Relaxed structures: V4GaC2As

In V4GaC2As, every V atom was replaced by Ti, Mo or W. Each began in the structure of V4GaC2As, and the atoms and the lattice relaxed within its symmetry.

V4GaC2As (P-6m2), relaxed in optB88-vdW (VASP):
{"group": "P-6m2", "cell": {"a": 3.033, "c": 12.045}, "sites": [["As", "1d", "1/3", "2/3", 0.5], ["C", "2i", "2/3", "1/3", 0.2569], ["Ga", "1a", 0, 0, 0], ["V", "2g", 0, 0, 0.3478], ["V", "2h", "1/3", "2/3", 0.1707]]}

V4GaC2As (P-6m2), relaxed in SOGGA (VASP):
{"group": "P-6m2", "cell": {"a": 2.974, "c": 12.008}, "sites": [["As", "1d", "1/3", "2/3", 0.5], ["C", "2i", "2/3", "1/3", 0.2576], ["Ga", "1a", 0, 0, 0], ["V", "2g", 0, 0, 0.3485], ["V", "2h", "1/3", "2/3", 0.171]]}

Ti4GaC2As (P-6m2), relaxed in optB88-vdW (VASP):
{"group": "P-6m2", "cell": {"a": 3.136, "c": 12.761}, "sites": [["As", "1d", "1/3", "2/3", 0.5], ["C", "2i", "2/3", "1/3", 0.2581], ["Ga", "1a", 0, 0, 0], ["Ti", "2g", 0, 0, 0.3487], ["Ti", "2h", "1/3", "2/3", 0.1702]]}

Ti4GaC2As (P-6m2), relaxed in SOGGA (VASP):
{"group": "P-6m2", "cell": {"a": 3.078, "c": 12.718}, "sites": [["As", "1d", "1/3", "2/3", 0.5], ["C", "2i", "2/3", "1/3", 0.258], ["Ga", "1a", 0, 0, 0], ["Ti", "2g", 0, 0, 0.3484], ["Ti", "2h", "1/3", "2/3", 0.1702]]}

Mo4GaC2As (P-6m2), relaxed in PBEsol (our DFT code):
{"group": "P-6m2", "cell": {"a": 3.094, "c": 12.625}, "sites": [["As", "1d", "1/3", "2/3", 0.5], ["C", "2i", "2/3", "1/3", 0.2539], ["Ga", "1a", 0, 0, 0], ["Mo", "2g", 0, 0, 0.3441], ["Mo", "2h", "1/3", "2/3", 0.1661]]}

Mo4GaC2As (P-6m2), relaxed in optB88-vdW (VASP):
{"group": "P-6m2", "cell": {"a": 3.149, "c": 12.656}, "sites": [["As", "1d", "1/3", "2/3", 0.5], ["C", "2i", "2/3", "1/3", 0.2533], ["Ga", "1a", 0, 0, 0], ["Mo", "2g", 0, 0, 0.3433], ["Mo", "2h", "1/3", "2/3", 0.1658]]}

Mo4GaC2As (P-6m2), relaxed in SOGGA (VASP):
{"group": "P-6m2", "cell": {"a": 3.078, "c": 12.658}, "sites": [["As", "1d", "1/3", "2/3", 0.5], ["C", "2i", "2/3", "1/3", 0.2539], ["Ga", "1a", 0, 0, 0], ["Mo", "2g", 0, 0, 0.3441], ["Mo", "2h", "1/3", "2/3", 0.1659]]}

W4GaC2As (P-6m2), relaxed in PBEsol (our DFT code):
{"group": "P-6m2", "cell": {"a": 3.102, "c": 12.642}, "sites": [["As", "1d", "1/3", "2/3", 0.5], ["C", "2i", "2/3", "1/3", 0.2535], ["Ga", "1a", 0, 0, 0], ["W", "2g", 0, 0, 0.3435], ["W", "2h", "1/3", "2/3", 0.1647]]}

W4GaC2As (P-6m2), relaxed in optB88-vdW (VASP):
{"group": "P-6m2", "cell": {"a": 3.16, "c": 12.64}, "sites": [["As", "1d", "1/3", "2/3", 0.5], ["C", "2i", "2/3", "1/3", 0.2528], ["Ga", "1a", 0, 0, 0], ["W", "2g", 0, 0, 0.3426], ["W", "2h", "1/3", "2/3", 0.1642]]}

W4GaC2As (P-6m2), relaxed in SOGGA (VASP):
{"group": "P-6m2", "cell": {"a": 3.088, "c": 12.683}, "sites": [["As", "1d", "1/3", "2/3", 0.5], ["C", "2i", "2/3", "1/3", 0.2535], ["Ga", "1a", 0, 0, 0], ["W", "2g", 0, 0, 0.3436], ["W", "2h", "1/3", "2/3", 0.1644]]}

Mo4GaC2As (P-6m2), held on the lattice of V4GaC2As, relaxed in r2SCAN (our DFT code):
{"group": "P-6m2", "cell": {"a": 3.015, "c": 11.992}, "sites": [["As", "1d", "1/3", "2/3", 0.5], ["C", "2i", "2/3", "1/3", 0.2513], ["Ga", "1a", 0, 0, 0], ["Mo", "2g", 0, 0, 0.3455], ["Mo", "2h", "1/3", "2/3", 0.1597]]}

Mo4GaC2As (P-6m2), held on the lattice of V4GaC2As, relaxed in PBEsol (our DFT code):
{"group": "P-6m2", "cell": {"a": 2.985, "c": 11.995}, "sites": [["As", "1d", "1/3", "2/3", 0.5], ["C", "2i", "2/3", "1/3", 0.2512], ["Ga", "1a", 0, 0, 0], ["Mo", "2g", 0, 0, 0.3456], ["Mo", "2h", "1/3", "2/3", 0.1594]]}

Mo4GaC2As (P-6m2), held on the lattice of V4GaC2As, relaxed in optB88-vdW (VASP):
{"group": "P-6m2", "cell": {"a": 3.033, "c": 12.045}, "sites": [["As", "1d", "1/3", "2/3", 0.5], ["C", "2i", "2/3", "1/3", 0.2506], ["Ga", "1a", 0, 0, 0], ["Mo", "2g", 0, 0, 0.3446], ["Mo", "2h", "1/3", "2/3", 0.1588]]}

Mo4GaC2As (P-6m2), held on the lattice of V4GaC2As, relaxed in SOGGA (VASP):
{"group": "P-6m2", "cell": {"a": 2.974, "c": 12.007}, "sites": [["As", "1d", "1/3", "2/3", 0.5], ["C", "2i", "2/3", "1/3", 0.2513], ["Ga", "1a", 0, 0, 0], ["Mo", "2g", 0, 0, 0.3456], ["Mo", "2h", "1/3", "2/3", 0.1594]]}
